Relaxed structures: Al2C

In Al2C, every Al atom was replaced by Zn or Ga. Each began in the structure of Al2C, and the atoms and the lattice relaxed within its symmetry.

Al2C (P63/mmc), relaxed in optB88-vdW (SIESTA):
{"group": "P6_3/mmc", "cell": {"a": 3.161, "c": 9.41}, "sites": [["Al", "4f", "1/3", "2/3", 0.1107], ["C", "2a", 0, 0, 0]]}

Zn2C (P63/mmc), unstable to distortion according to a learned potential, relaxed in PBEsol (our DFT code):
{"group": "P6_3/mmc", "cell": {"a": 3.351, "c": 8.44}, "sites": [["C", "2a", 0, 0, 0], ["Zn", "4f", "1/3", "2/3", 0.1005]]}

Zn2C (P63/mmc), unstable to distortion according to a learned potential, relaxed in optB88-vdW (SIESTA):
{"group": "P6_3/mmc", "cell": {"a": 3.386, "c": 8.682}, "sites": [["C", "2a", 0, 0, 0], ["Zn", "4f", "1/3", "2/3", 0.1033]]}

Ga2C (P63/mmc), relaxed in r2SCAN (our DFT code):
{"group": "P6_3/mmc", "cell": {"a": 3.22, "c": 9.131}, "sites": [["C", "2a", 0, 0, 0], ["Ga", "4f", "1/3", "2/3", 0.1149]]}

Ga2C (P63/mmc), relaxed in PBEsol (our DFT code):
{"group": "P6_3/mmc", "cell": {"a": 3.207, "c": 9.127}, "sites": [["C", "2a", 0, 0, 0], ["Ga", "4f", "1/3", "2/3", 0.115]]}

Ga2C (P63/mmc), relaxed in optB88-vdW (SIESTA):
{"group": "P6_3/mmc", "cell": {"a": 3.281, "c": 9.324}, "sites": [["C", "2a", 0, 0, 0], ["Ga", "4f", "1/3", "2/3", 0.115]]}

Ga2C (P63/mmc), held on the lattice of Al2C, relaxed in r2SCAN (our DFT code):
{"group": "P6_3/mmc", "cell": {"a": 3.122, "c": 9.33}, "sites": [["C", "2a", 0, 0, 0], ["Ga", "4f", "1/3", "2/3", 0.1156]]}

Ga2C (P63/mmc), held on the lattice of Al2C, relaxed in PBEsol (our DFT code):
{"group": "P6_3/mmc", "cell": {"a": 3.11, "c": 9.351}, "sites": [["C", "2a", 0, 0, 0], ["Ga", "4f", "1/3", "2/3", 0.1157]]}

Ga2C (P63/mmc), held on the lattice of Al2C, relaxed in optB88-vdW (SIESTA):
{"group": "P6_3/mmc", "cell": {"a": 3.162, "c": 9.41}, "sites": [["C", "2a", 0, 0, 0], ["Ga", "4f", "1/3", "2/3", 0.1163]]}
